Relaxed structures from a DFT study of interstitial Mo in GaSb (F-43m)

They can include metastable forms and reference structures, such as a clean host or a free molecule. Learned potentials proposed many of the starting structures, and made any amorphous part.

A periodic cell (Ga27MoSb27, charge +4), relaxed in r2SCAN+rVV10:
55
Lattice="9.157 0 -9.157 0 9.157 -9.157 9.157 9.157 0" pbc="T T T"
Ga 12.186 12.165 -18.289
Sb 10.664 10.636 -16.805
Sb 13.759 13.687 -16.773
Sb 16.806 16.773 -16.773
Ga 6.171 9.186 -15.284
Ga 12.186 9.168 -15.278
Ga 9.177 12.166 -15.285
Ga 12.245 15.335 -15.215
Sb 10.709 7.618 -13.713
Sb 7.639 10.702 -13.708
Sb 13.739 10.684 -13.731
Sb 10.674 13.708 -13.722
Mo 13.729 13.66 -13.743
Sb 16.853 13.699 -13.743
Sb 13.739 16.885 -13.724
Ga 15.228 15.271 -12.262
Ga 12.219 6.107 -12.191
Ga 9.127 9.131 -12.247
Ga 15.296 9.171 -12.178
Ga 9.159 15.297 -12.174
Ga 12.146 12.192 -12.126
Sb 10.711 4.551 -10.68
Sb 7.636 7.578 -10.664
Sb 13.752 7.611 -10.682
Sb 16.819 10.639 -10.652
Sb 4.595 10.698 -10.687
Sb 7.636 13.71 -10.679
Sb 10.688 16.775 -10.664
Sb 10.643 10.574 -10.627
Sb 13.734 13.685 -10.642
Ga 9.157 6.04 -9.156
Ga 6.048 9.13 -9.186
Ga 6.159 3.004 -9.146
Ga 3.037 6.127 -9.147
Ga 12.291 9.148 -9.118
Ga 9.172 12.252 -9.146
Ga 6.145 15.28 -9.136
Ga 9.16 18.266 -9.148
Sb 10.668 7.601 -7.662
Sb 7.681 10.573 -7.687
Sb 7.63 4.553 -7.604
Sb 4.585 7.612 -7.606
Sb 13.745 10.693 -7.599
Sb 10.71 13.705 -7.613
Ga 3.09 3.075 -6.075
Ga 0.037 6.137 -6.127
Ga 6.117 6.108 -6.098
Ga 6.222 12.181 -6.135
Ga 9.202 9.149 -6.043
Sb 4.591 4.601 -4.565
Sb 7.63 7.621 -4.58
Sb 10.704 10.703 -4.58
Ga 6.097 3.078 -3.056
Ga 3.007 0.031 -2.997
Ga 0.013 3.005 -3.001

A periodic cell (Ga27MoSb27, charge +4, atomic moments summing to 1.8 μB), relaxed in r2SCAN+rVV10:
55
Lattice="9.157 0 -9.157 0 9.157 -9.157 9.157 9.157 0" pbc="T T T"
Sb 10.656 10.654 -16.809
Sb 13.754 13.711 -16.798
Sb 16.796 16.792 -16.79
Sb 16.823 13.727 -13.752
Sb 10.706 7.633 -13.716
Sb 7.634 10.707 -13.716
Sb 13.735 10.671 -13.732
Sb 10.657 13.729 -13.712
Mo 13.735 13.678 -13.748
Sb 13.739 16.854 -13.747
Ga 6.117 6.168 -12.191
Ga 9.133 9.147 -12.249
Ga 12.1 12.151 -12.114
Sb 10.698 4.577 -10.689
Sb 7.651 7.635 -10.651
Sb 13.729 7.617 -10.696
Sb 4.587 10.697 -10.689
Sb 16.81 10.661 -10.666
Sb 7.623 13.718 -10.687
Sb 13.706 13.7 -10.662
Sb 10.681 16.796 -10.684
Sb 10.623 10.589 -10.624
Ga 6.145 3.019 -9.151
Ga 12.171 3.017 -9.156
Ga 9.151 6.058 -9.161
Ga 6.045 9.146 -9.174
Ga 9.157 12.247 -9.158
Ga 9.158 18.29 -9.164
Ga 3.011 6.147 -9.142
Ga 12.264 9.149 -9.141
Sb 10.647 7.639 -7.678
Sb 7.68 10.593 -7.696
Sb 7.62 4.574 -7.621
Sb 4.583 7.615 -7.617
Sb 13.724 10.694 -7.626
Sb 10.688 13.714 -7.625
Ga 6.226 12.158 -6.186
Ga 6.164 0.048 -6.144
Ga 9.159 3.027 -6.139
Ga 3.07 3.073 -6.093
Ga 6.1 6.106 -6.102
Ga 0.036 6.165 -6.14
Ga 12.178 6.194 -6.127
Ga 3.02 9.166 -6.144
Ga 9.178 9.155 -6.072
Sb 4.579 4.582 -4.578
Sb 7.615 7.63 -4.603
Sb 10.683 10.698 -4.596
Ga 6.09 3.075 -3.061
Ga 3.061 6.107 -3.054
Ga 3.013 0.04 -3.021
Ga 0.013 3.023 -3.013
Ga 9.126 6.167 -3.011
Ga 6.146 9.159 -3.014
Ga 6.145 6.149 -0.01

A periodic cell (Ga27MoSb27, charge +2, atomic moments summing to 1.6 μB), relaxed in r2SCAN+rVV10:
55
Lattice="9.157 0 -9.157 0 9.157 -9.157 9.157 9.157 0" pbc="T T T"
Ga 12.186 12.187 -18.308
Ga 15.285 15.287 -18.307
Sb 10.671 10.668 -16.801
Sb 13.756 13.703 -16.778
Sb 16.791 16.801 -16.789
Ga 12.189 9.162 -15.282
Ga 9.163 12.186 -15.287
Sb 16.818 13.708 -13.761
Sb 10.691 7.627 -13.732
Sb 7.636 10.708 -13.723
Sb 13.735 10.702 -13.738
Sb 10.69 13.708 -13.718
Mo 13.731 13.731 -13.737
Sb 13.731 16.907 -13.738
Ga 9.129 9.129 -12.246
Ga 15.285 9.163 -12.188
Ga 15.233 15.305 -12.241
Ga 12.135 12.147 -12.111
Sb 10.691 4.582 -10.688
Sb 7.622 7.608 -10.687
Sb 13.735 7.623 -10.691
Sb 4.59 10.706 -10.679
Sb 16.8 10.669 -10.67
Sb 7.631 13.734 -10.683
Sb 13.709 13.703 -10.658
Sb 10.681 16.801 -10.68
Sb 10.63 10.603 -10.642
Ga 6.134 3.024 -9.151
Ga 3.025 6.134 -9.151
Ga 9.145 6.065 -9.17
Ga 6.066 9.131 -9.181
Ga 9.158 12.226 -9.159
Ga 9.157 18.299 -9.156
Ga 12.247 9.136 -9.141
Sb 10.663 7.617 -7.66
Sb 7.675 10.603 -7.686
Sb 7.626 4.583 -7.624
Sb 4.581 7.625 -7.623
Sb 13.721 10.703 -7.635
Sb 10.682 13.732 -7.633
Ga 6.214 12.147 -6.172
Ga 6.146 0.052 -6.144
Ga 3.057 3.068 -6.099
Ga 0.009 6.137 -6.133
Ga 6.104 6.1 -6.099
Ga 12.219 6.198 -6.093
Ga 9.18 9.134 -6.074
Sb 4.578 4.586 -4.58
Sb 7.628 7.627 -4.582
Sb 10.676 10.703 -4.594
Ga 6.1 3.069 -3.057
Ga 3.057 6.099 -3.055
Ga 3.009 0.052 -3.013
Ga 0.004 3.024 -3.022
Ga 9.161 6.132 -3.028

A periodic cell (Ga27MoSb27, charge +2, atomic moments summing to 3.2 μB), relaxed in r2SCAN+rVV10:
55
Lattice="9.157 0 -9.157 0 9.157 -9.157 9.157 9.157 0" pbc="T T T"
Ga 15.303 15.293 -18.297
Sb 10.691 10.66 -16.788
Sb 13.768 13.723 -16.766
Sb 16.773 16.849 -16.783
Ga 9.204 12.216 -15.287
Ga 18.283 15.292 -15.309
Sb 16.746 13.729 -13.768
Sb 10.658 7.587 -13.728
Sb 13.732 10.532 -13.739
Sb 7.668 10.751 -13.72
Mo 13.731 13.513 -13.74
Sb 10.724 13.728 -13.704
Sb 13.741 16.993 -13.731
Ga 9.131 9.134 -12.254
Ga 6.065 6.23 -12.239
Ga 18.27 12.217 -12.185
Ga 9.186 15.293 -12.163
Ga 12.143 12.048 -12.128
Sb 10.675 4.577 -10.681
Sb 7.637 7.633 -10.672
Sb 13.726 7.591 -10.673
Sb 4.6 10.745 -10.662
Sb 16.776 10.664 -10.689
Sb 7.648 13.743 -10.671
Sb 13.705 13.726 -10.707
Sb 10.696 16.849 -10.689
Sb 10.632 10.585 -10.63
Ga 9.155 0.012 -9.159
Ga 6.13 3.055 -9.182
Ga 9.16 6.084 -9.155
Ga 6.054 9.135 -9.18
Ga 9.158 12.216 -9.157
Ga 12.169 15.292 -9.176
Ga 12.186 3.052 -9.132
Ga 12.262 9.134 -9.131
Sb 7.684 10.584 -7.684
Sb 13.715 10.748 -7.653
Sb 7.64 4.578 -7.633
Sb 4.586 7.59 -7.644
Sb 10.681 7.63 -7.638
Sb 10.665 13.744 -7.645
Ga 6.176 12.047 -6.182
Ga 6.145 0.133 -6.137
Ga 3.041 3.093 -6.108
Ga 6.113 6.083 -6.108
Ga 12.26 6.232 -6.068
Ga 3.008 9.075 -6.143
Ga 9.187 9.133 -6.059
Sb 4.577 4.588 -4.58
Sb 7.653 7.589 -4.588
Sb 10.647 10.751 -4.595
Ga 6.116 3.093 -3.051
Ga 3.013 0.131 -3.02
Ga 3.045 6.083 -3.049
Ga 6.145 9.079 -3.017

A periodic cell (Ga27MoSb27), relaxed in r2SCAN+rVV10:
55
Lattice="9.157 0 -9.157 0 9.157 -9.157 9.157 9.157 0" pbc="T T T"
Sb 10.683 10.69 -16.784
Sb 13.769 13.732 -16.81
Sb 16.794 16.803 -16.793
Ga 9.167 12.21 -15.257
Ga 12.22 15.265 -15.252
Sb 16.803 13.736 -13.761
Sb 10.685 7.622 -13.742
Sb 13.754 10.642 -13.746
Sb 7.632 10.686 -13.735
Sb 10.658 13.752 -13.702
Mo 13.727 13.77 -13.722
Sb 13.727 16.843 -13.738
Ga 9.148 9.137 -12.225
Ga 6.108 12.208 -12.207
Ga 12.2 12.188 -12.192
Ga 18.304 12.202 -12.207
Ga 9.158 15.283 -12.181
Ga 15.233 15.265 -12.223
Sb 10.684 4.575 -10.686
Sb 7.613 7.606 -10.706
Sb 13.742 7.625 -10.685
Sb 4.578 10.685 -10.683
Sb 10.683 10.652 -10.69
Sb 16.79 10.685 -10.678
Sb 7.635 13.738 -10.68
Sb 10.672 16.81 -10.67
Sb 13.705 13.745 -10.645
Ga 9.152 6.094 -9.162
Ga 6.097 9.139 -9.17
Ga 12.222 9.139 -9.15
Ga 3.051 12.202 -9.151
Ga 9.171 12.207 -9.17
Ga 15.264 12.204 -9.161
Ga 6.129 15.275 -9.151
Ga 12.181 15.282 -9.152
Ga 9.158 0.014 -9.148
Sb 7.652 10.652 -7.655
Sb 7.629 4.578 -7.628
Sb 4.576 7.628 -7.631
Sb 10.693 7.606 -7.625
Sb 13.733 10.686 -7.634
Sb 10.678 13.736 -7.634
Ga 6.118 0.01 -6.12
Ga 6.103 6.1 -6.102
Ga 9.169 9.139 -6.096
Ga 3.04 9.156 -6.118
Ga 6.137 12.175 -6.13
Ga 12.208 12.208 -6.105
Ga 9.15 15.271 -6.125
Sb 4.577 4.573 -4.578
Sb 7.632 7.627 -4.576
Sb 10.678 10.687 -4.58
Ga 3.055 6.099 -3.052
Ga 3.033 0.012 -3.037
Ga 6.125 9.155 -3.034

A periodic cell (Ga27MoSb27, atomic moments summing to 1.6 μB), relaxed in r2SCAN+rVV10:
55
Lattice="9.157 0 -9.157 0 9.157 -9.157 9.157 9.157 0" pbc="T T T"
Ga 12.211 12.228 -18.286
Sb 10.694 10.693 -16.779
Sb 13.822 13.709 -16.789
Sb 16.787 16.835 -16.789
Ga 9.176 12.216 -15.266
Ga 18.297 15.28 -15.294
Ga 12.226 9.181 -15.241
Ga 12.288 15.278 -15.169
Sb 10.682 7.623 -13.751
Sb 16.782 13.704 -13.809
Sb 7.651 10.715 -13.726
Sb 13.75 10.763 -13.743
Sb 10.66 13.718 -13.667
Mo 13.736 13.661 -13.738
Sb 13.735 16.961 -13.728
Ga 15.16 15.265 -12.285
Ga 12.205 6.106 -12.206
Ga 9.118 9.1 -12.238
Ga 15.252 9.18 -12.227
Ga 18.286 12.222 -12.209
Ga 9.16 15.289 -12.168
Ga 12.108 12.163 -12.1
Sb 10.683 4.578 -10.686
Sb 7.583 7.553 -10.734
Sb 13.753 7.625 -10.691
Sb 10.654 10.567 -10.657
Sb 4.586 10.72 -10.661
Sb 16.783 10.689 -10.687
Sb 7.648 13.733 -10.666
Sb 10.68 16.835 -10.677
Sb 13.669 13.72 -10.647
Ga 9.16 0.031 -9.151
Ga 9.155 6.097 -9.161
Ga 6.071 9.094 -9.206
Ga 9.17 12.173 -9.17
Ga 15.267 12.211 -9.17
Ga 6.143 15.283 -9.151
Ga 12.241 9.1 -9.124
Ga 12.164 15.286 -9.149
Sb 7.689 10.549 -7.697
Sb 13.721 10.713 -7.65
Sb 7.63 4.579 -7.63
Sb 4.563 7.627 -7.625
Sb 10.732 7.552 -7.596
Sb 10.658 13.732 -7.641
Ga 6.233 12.117 -6.234
Ga 6.131 0.082 -6.133
Ga 3.046 3.07 -6.108
Ga 6.109 6.104 -6.108
Ga 9.207 9.096 -6.082
Sb 4.578 4.586 -4.579
Sb 7.631 7.628 -4.571
Sb 10.658 10.718 -4.589
Ga 3.018 0.086 -3.02
Ga 6.11 3.071 -3.047

A periodic cell (Ga27MoSb27, charge -2), relaxed in r2SCAN+rVV10:
55
Lattice="9.157 0 -9.157 0 9.157 -9.157 9.157 9.157 0" pbc="T T T"
Ga 12.233 12.277 -18.157
Ga 15.159 15.221 -18.138
Sb 10.665 10.713 -16.71
Sb 16.729 16.844 -16.737
Sb 13.998 13.455 -16.508
Ga 9.168 12.272 -15.203
Ga 18.141 15.231 -15.175
Ga 12.251 9.281 -15.122
Ga 12.242 15.249 -15.139
Sb 16.526 13.456 -14.001
Sb 13.939 10.992 -13.94
Sb 10.646 7.621 -13.755
Sb 7.608 10.744 -13.703
Mo 13.683 13.712 -13.715
Sb 13.645 16.957 -13.663
Sb 10.562 13.862 -13.607
Ga 15.108 9.271 -12.263
Ga 15.11 15.231 -12.27
Ga 9.126 9.139 -12.243
Ga 12.178 12.299 -12.174
Ga 18.152 12.266 -12.231
Ga 12.148 6.151 -12.137
Sb 7.601 7.487 -10.827
Sb 10.77 10.65 -10.776
Sb 10.661 4.532 -10.667
Sb 16.701 10.702 -10.672
Sb 13.762 7.627 -10.634
Sb 4.584 10.774 -10.605
Sb 7.582 13.805 -10.589
Sb 13.618 13.851 -10.553
Sb 10.616 16.929 -10.593
Ga 6.073 9.023 -9.3
Ga 9.307 12.27 -9.292
Ga 9.142 6.077 -9.162
Ga 15.21 12.256 -9.16
Ga 9.074 0.102 -9.077
Ga 12.241 9.144 -9.132
Ga 2.948 6.235 -9.039
Sb 8.107 10.233 -8.092
Sb 7.601 4.596 -7.601
Sb 10.81 7.492 -7.627
Sb 4.555 7.727 -7.569
Sb 13.696 10.743 -7.601
Sb 10.607 13.797 -7.558
Ga 6.572 11.581 -6.59
Ga 6.067 0.064 -6.069
Ga 3.025 3.12 -6.068
Ga 6.103 6.162 -6.082
Ga 9.32 9.017 -6.066
Sb 10.616 10.768 -4.565
Sb 4.553 4.656 -4.534
Sb 7.59 7.738 -4.544
Ga 2.971 0.152 -2.954
Ga 6.097 3.122 -3.01
Ga 9.054 6.251 -2.931

A periodic cell (Ga27MoSb27, charge -2, atomic moments summing to 1.6 μB), relaxed in r2SCAN+rVV10:
55
Lattice="9.157 0 -9.157 0 9.157 -9.157 9.157 9.157 0" pbc="T T T"
Sb 13.748 13.624 -16.91
Sb 10.663 10.734 -16.743
Sb 16.658 16.759 -16.63
Ga 12.317 15.164 -15.339
Ga 9.198 12.262 -15.204
Ga 6.053 9.219 -15.101
Sb 13.788 10.556 -13.85
Sb 16.921 13.589 -13.849
Sb 10.728 7.633 -13.738
Sb 7.668 10.758 -13.662
Sb 10.812 13.742 -13.713
Sb 13.802 16.631 -13.678
Ga 6.356 5.985 -12.334
Ga 12.315 12.097 -12.316
Ga 9.203 9.165 -12.205
Ga 9.184 3.028 -12.137
Ga 6.153 12.198 -12.028
Ga 9.396 15.516 -11.975
Mo 11.899 15.535 -11.788
Sb 4.354 10.527 -11.013
Sb 13.859 13.71 -10.901
Sb 7.649 7.631 -10.716
Sb 13.736 7.64 -10.654
Sb 10.728 10.721 -10.691
Sb 7.713 13.875 -10.688
Sb 10.709 4.589 -10.65
Sb 16.719 10.73 -10.631
Sb 2.027 8.473 -10.003
Ga 5.901 9.129 -9.357
Ga 3.087 12.062 -9.273
Ga 12 15.169 -9.277
Ga 9.129 12.221 -9.178
Ga 6.062 3.137 -9.121
Ga 9.167 6.133 -9.138
Ga 12.193 9.16 -9.129
Ga 6.112 15.248 -9.138
Ga 18.099 9.195 -8.992
Sb 7.531 10.592 -7.825
Sb 4.553 7.481 -7.737
Sb 7.647 4.618 -7.582
Sb 10.708 7.627 -7.575
Sb 13.737 10.696 -7.599
Sb 10.668 13.706 -7.611
Ga 3.076 9.067 -6.226
Ga 9.062 9.201 -6.173
Ga 6.133 12.131 -6.199
Ga 3.125 3.123 -6.081
Ga 0.049 6.101 -6.103
Ga 6.143 6.193 -6.066
Sb 10.614 10.772 -4.684
Sb 4.69 4.587 -4.525
Sb 7.719 7.641 -4.489
Ga 11.375 8.604 -3.562
Ga 3.088 6.083 -3.053
Ga 6.124 9.147 -3.044

A periodic cell (Ga27MoSb27, charge -1, atomic moments summing to 0.7 μB), relaxed in r2SCAN+rVV10:
55
Lattice="9.157 0 -9.157 0 9.157 -9.157 9.157 9.157 0" pbc="T T T"
Ga 12.244 12.294 -18.175
Ga 15.198 15.245 -18.164
Sb 10.673 10.734 -16.724
Sb 16.747 16.857 -16.748
Sb 13.985 13.513 -16.528
Ga 12.245 9.274 -15.16
Ga 9.159 12.26 -15.207
Ga 18.165 15.248 -15.201
Ga 12.214 15.258 -15.122
Sb 16.538 13.514 -13.977
Sb 13.943 10.952 -13.94
Sb 10.656 7.635 -13.755
Sb 7.604 10.734 -13.706
Mo 13.648 13.731 -13.678
Sb 13.65 16.951 -13.665
Sb 10.545 13.84 -13.598
Ga 12.157 6.146 -12.155
Ga 9.118 9.136 -12.245
Ga 15.162 9.272 -12.246
Ga 12.163 12.28 -12.164
Ga 18.172 12.284 -12.234
Ga 15.093 15.245 -12.232
Sb 7.595 7.498 -10.808
Sb 10.764 10.627 -10.774
Sb 10.664 4.551 -10.667
Sb 13.757 7.636 -10.656
Sb 16.723 10.726 -10.666
Sb 4.576 10.763 -10.613
Sb 7.587 13.776 -10.598
Sb 10.62 16.907 -10.602
Sb 13.603 13.828 -10.541
Ga 6.066 9.031 -9.286
Ga 9.311 12.247 -9.3
Ga 9.137 6.08 -9.154
Ga 9.096 0.109 -9.088
Ga 12.244 9.14 -9.129
Ga 15.208 12.251 -9.149
Ga 2.944 6.226 -9.038
Sb 8.068 10.261 -8.053
Sb 7.601 4.591 -7.601
Sb 10.795 7.5 -7.623
Sb 4.561 7.702 -7.571
Sb 13.697 10.732 -7.602
Sb 10.608 13.773 -7.571
Ga 6.566 11.668 -6.57
Ga 6.07 0.057 -6.074
Ga 3.027 3.105 -6.072
Ga 6.097 6.136 -6.081
Ga 9.31 9.024 -6.059
Sb 7.587 7.709 -4.556
Sb 10.621 10.76 -4.562
Sb 4.551 4.636 -4.539
Ga 2.973 0.135 -2.957
Ga 6.091 3.106 -3.017
Ga 9.05 6.237 -2.928

A periodic cell (Ga27MoSb27, charge +1, atomic moments summing to 0.8 μB), relaxed in r2SCAN+rVV10:
55
Lattice="9.157 0 -9.157 0 9.157 -9.157 9.157 9.157 0" pbc="T T T"
Sb 10.684 10.694 -16.787
Sb 13.804 13.711 -16.808
Sb 16.801 16.818 -16.798
Ga 12.207 9.184 -15.264
Ga 12.237 15.276 -15.23
Sb 16.812 13.715 -13.786
Sb 10.692 7.628 -13.744
Sb 7.638 10.699 -13.727
Sb 13.742 10.75 -13.738
Sb 10.654 13.718 -13.677
Mo 13.733 13.767 -13.739
Sb 13.733 16.895 -13.738
Ga 9.154 3.046 -12.197
Ga 9.126 9.113 -12.24
Ga 15.271 9.182 -12.203
Ga 9.15 15.29 -12.166
Ga 15.221 15.27 -12.242
Ga 12.109 12.18 -12.111
Sb 10.687 4.583 -10.688
Sb 7.605 7.583 -10.706
Sb 13.745 7.625 -10.695
Sb 4.585 10.701 -10.676
Sb 16.789 10.692 -10.682
Sb 7.64 13.726 -10.673
Sb 13.677 13.711 -10.654
Sb 10.672 16.818 -10.672
Sb 10.646 10.577 -10.649
Ga 9.16 0.025 -9.154
Ga 6.117 3.046 -9.158
Ga 9.152 6.084 -9.162
Ga 6.073 9.116 -9.187
Ga 9.163 12.188 -9.161
Ga 6.147 15.289 -9.16
Ga 12.169 15.287 -9.151
Ga 12.201 3.054 -9.149
Ga 12.241 9.111 -9.13
Sb 7.677 10.576 -7.676
Sb 7.626 4.583 -7.627
Sb 4.57 7.628 -7.622
Sb 10.7 7.577 -7.622
Sb 13.726 10.696 -7.64
Sb 10.673 13.727 -7.64
Ga 6.218 12.173 -6.204
Ga 6.138 0.042 -6.136
Ga 9.162 3.05 -6.115
Ga 3.053 3.06 -6.104
Ga 6.101 6.1 -6.102
Ga 9.191 9.107 -6.079
Ga 9.16 15.285 -6.142
Sb 4.577 4.578 -4.58
Sb 7.622 7.627 -4.573
Sb 10.672 10.697 -4.59
Ga 6.105 3.062 -3.052
Ga 3.056 6.1 -3.056
Ga 3.019 0.043 -3.021

A periodic cell (Ga27MoSb27, charge +1, atomic moments summing to 2.4 μB), relaxed in r2SCAN+rVV10:
55
Lattice="9.157 0 -9.157 0 9.157 -9.157 9.157 9.157 0" pbc="T T T"
Ga 12.192 12.206 -18.282
Ga 15.28 15.282 -18.289
Sb 10.688 10.656 -16.787
Sb 16.778 16.83 -16.781
Sb 13.768 13.7 -16.749
Ga 9.202 12.209 -15.279
Ga 18.299 15.289 -15.291
Ga 12.289 15.393 -15.192
Sb 16.8 13.707 -13.774
Sb 10.672 7.61 -13.73
Sb 7.664 10.74 -13.722
Sb 13.734 10.655 -13.737
Mo 13.725 13.619 -13.745
Sb 10.738 13.701 -13.706
Sb 13.738 17.028 -13.731
Ga 15.151 15.307 -12.316
Ga 12.202 6.093 -12.201
Ga 9.107 9.108 -12.239
Ga 18.292 12.195 -12.185
Ga 9.195 15.282 -12.191
Ga 12.151 12.089 -12.089
Sb 10.679 4.572 -10.68
Sb 7.581 7.567 -10.725
Sb 13.736 7.611 -10.679
Sb 4.596 10.739 -10.659
Sb 16.779 10.66 -10.687
Sb 13.694 13.707 -10.664
Sb 7.647 13.752 -10.674
Sb 10.694 16.831 -10.687
Sb 10.621 10.581 -10.642
Ga 9.144 6.09 -9.171
Ga 6.066 9.108 -9.2
Ga 9.152 12.208 -9.161
Ga 15.284 12.196 -9.172
Ga 12.182 15.29 -9.163
Ga 12.242 9.126 -9.132
Sb 7.67 10.581 -7.693
Sb 13.713 10.732 -7.652
Sb 7.641 4.571 -7.632
Sb 4.579 7.612 -7.629
Sb 10.69 7.597 -7.633
Sb 10.663 13.746 -7.647
Ga 6.221 12.092 -6.167
Ga 6.149 0.124 -6.147
Ga 3.043 3.089 -6.109
Ga 6.116 6.091 -6.111
Ga 3.041 9.127 -6.107
Ga 9.19 9.125 -6.081
Sb 4.578 4.592 -4.579
Sb 7.648 7.607 -4.585
Sb 10.656 10.731 -4.599
Ga 6.116 9.126 -3.052
Ga 3.007 0.124 -3.009
Ga 6.115 3.088 -3.049
Ga 9.153 9.156 -0.002

A periodic cell (Ga27MoSb27, charge +3, atomic moments summing to 2.4 μB), relaxed in r2SCAN+rVV10:
55
Lattice="9.157 0 -9.157 0 9.157 -9.157 9.157 9.157 0" pbc="T T T"
Sb 10.678 10.655 -16.792
Sb 13.752 13.712 -16.788
Sb 16.814 16.794 -16.789
Ga 6.167 9.181 -15.29
Ga 9.166 12.17 -15.282
Sb 10.707 7.612 -13.714
Sb 13.739 10.643 -13.718
Sb 7.643 10.693 -13.705
Sb 10.681 13.718 -13.715
Mo 13.748 13.689 -13.742
Sb 16.82 13.727 -13.725
Sb 13.754 16.818 -13.736
Ga 9.161 9.137 -12.24
Ga 3.033 9.171 -12.174
Ga 6.106 12.213 -12.204
Ga 9.15 15.292 -12.154
Ga 6.159 6.172 -12.14
Ga 12.137 12.125 -12.122
Sb 10.705 4.573 -10.684
Sb 13.739 7.606 -10.684
Sb 4.598 10.688 -10.68
Sb 16.814 10.659 -10.662
Sb 7.632 13.714 -10.671
Sb 13.732 13.702 -10.659
Sb 10.694 16.79 -10.671
Sb 7.68 7.653 -10.623
Sb 10.642 10.609 -10.622
Ga 3.027 12.166 -9.152
Ga 6.15 15.291 -9.15
Ga 9.175 18.292 -9.156
Ga 6.152 3.008 -9.137
Ga 9.166 6.035 -9.148
Ga 3.026 6.123 -9.138
Ga 6.061 9.142 -9.147
Ga 12.27 9.141 -9.143
Ga 9.165 12.232 -9.14
Sb 10.646 7.653 -7.673
Sb 7.68 10.613 -7.665
Sb 7.632 4.572 -7.61
Sb 4.593 7.601 -7.614
Sb 13.733 10.687 -7.616
Sb 10.697 13.714 -7.615
Ga 6.205 12.139 -6.152
Ga 3.072 3.055 -6.086
Ga 0.03 6.139 -6.13
Ga 6.107 6.08 -6.087
Ga 12.164 6.186 -6.146
Ga 3.028 9.133 -6.136
Ga 9.173 9.14 -6.052
Sb 4.589 4.571 -4.57
Sb 7.633 7.606 -4.582
Sb 10.696 10.686 -4.586
Ga 3.074 6.08 -3.052
Ga 0.023 3.009 -3.009
Ga 6.16 9.129 -3.002

A periodic cell (Ga27MoSb27, charge +2, atomic moments summing to 1.6 μB), relaxed in r2SCAN+rVV10:
55
Lattice="9.157 0 -9.157 0 9.157 -9.157 9.157 9.157 0" pbc="T T T"
Sb 10.707 10.709 -16.813
Sb 13.77 13.748 -16.795
Sb 16.822 16.789 -16.802
Ga 9.174 12.195 -15.258
Ga 12.246 15.259 -15.272
Ga 9.187 6.146 -15.23
Ga 6.172 9.156 -15.238
Ga 12.19 9.226 -15.214
Sb 10.713 13.74 -13.763
Sb 10.707 7.66 -13.721
Sb 7.677 10.679 -13.726
Sb 13.784 10.721 -13.734
Sb 16.824 13.737 -13.735
Sb 13.769 16.78 -13.749
Ga 6.167 6.135 -12.209
Ga 12.214 6.147 -12.198
Ga 3.134 9.142 -12.197
Ga 9.19 9.166 -12.196
Ga 6.174 12.186 -12.197
Ga 12.216 12.209 -12.212
Ga 9.197 15.223 -12.219
Sb 16.884 10.57 -10.791
Sb 10.711 4.573 -10.693
Sb 13.777 7.636 -10.674
Sb 7.666 7.655 -10.688
Sb 4.603 10.708 -10.682
Sb 10.716 10.684 -10.689
Sb 7.669 13.748 -10.676
Sb 13.802 13.713 -10.677
Sb 10.714 16.775 -10.713
Ga 15.378 12.081 -9.308
Ga 9.178 6.125 -9.188
Ga 6.184 9.214 -9.191
Ga 12.225 9.167 -9.168
Ga 3.09 12.232 -9.157
Ga 9.209 12.204 -9.176
Ga 6.139 15.26 -9.156
Ga 3.104 6.196 -9.136
Ga 0.064 9.133 -9.139
Sb 7.648 4.497 -7.722
Mo 4.65 4.628 -7.567
Sb 10.717 7.618 -7.639
Sb 4.597 7.769 -7.632
Sb 7.679 10.719 -7.621
Sb 13.806 10.703 -7.641
Sb 10.721 13.738 -7.603
Ga 9.179 9.138 -6.154
Ga 6.125 6.176 -6.132
Ga 6.139 12.236 -6.114
Ga 12.179 12.156 -6.032
Sb 7.682 7.601 -4.599
Sb 10.688 10.607 -4.557
Sb 4.58 4.542 -4.547
Ga 0.051 3.063 -3.079
Ga 6.097 9.11 -3.113

A periodic cell (Ga27MoSb27, charge +1, atomic moments summing to 0.8 μB), relaxed in r2SCAN+rVV10:
55
Lattice="9.157 0 -9.157 0 9.157 -9.157 9.157 9.157 0" pbc="T T T"
Sb 10.68 10.592 -16.757
Sb 13.723 13.739 -16.808
Sb 16.785 16.761 -16.786
Ga 12.212 15.251 -15.261
Ga 15.267 18.29 -15.267
Ga 9.179 12.141 -15.216
Sb 13.75 10.781 -13.756
Sb 7.627 10.641 -13.716
Sb 10.682 13.728 -13.745
Sb 16.811 13.746 -13.723
Sb 13.741 16.772 -13.741
Sb 10.749 7.563 -13.641
Ga 9.195 9.146 -12.18
Ga 6.121 12.213 -12.2
Ga 12.189 12.225 -12.189
Ga 9.165 15.23 -12.194
Ga 15.264 15.254 -12.209
Ga 12.219 18.291 -12.219
Ga 12.029 5.927 -12.031
Sb 7.665 7.594 -10.686
Sb 13.644 7.553 -10.744
Sb 16.747 10.603 -10.69
Sb 4.587 10.662 -10.697
Sb 10.681 10.699 -10.675
Sb 7.632 13.735 -10.681
Sb 13.745 13.728 -10.684
Sb 10.695 16.771 -10.697
Sb 10.551 4.389 -10.549
Ga 12.188 9.142 -9.192
Ga 6.181 9.181 -9.194
Ga 15.222 12.15 -9.174
Ga 9.17 12.229 -9.16
Ga 12.199 15.234 -9.167
Ga 9.152 18.256 -9.166
Ga 9.095 6.051 -9.09
Ga 3.082 12.116 -9.098
Sb 4.655 7.602 -7.717
Sb 10.689 7.592 -7.662
Sb 7.603 4.46 -7.596
Sb 13.718 10.645 -7.629
Sb 7.655 10.705 -7.65
Sb 10.688 13.738 -7.629
Ga 9.194 9.174 -6.174
Ga 0.038 6.11 -6.092
Ga 6.153 6.09 -6.143
Ga 3.149 9.156 -6.134
Ga 12.209 12.213 -6.116
Ga 6.156 12.255 -6.149
Sb 7.714 7.606 -4.638
Mo 4.593 7.654 -4.592
Sb 10.696 10.664 -4.587
Sb 4.512 4.611 -4.507
Ga 6.12 9.156 -3.145
Ga 9.101 12.122 -3.083
Ga 6.094 6.104 -0.03
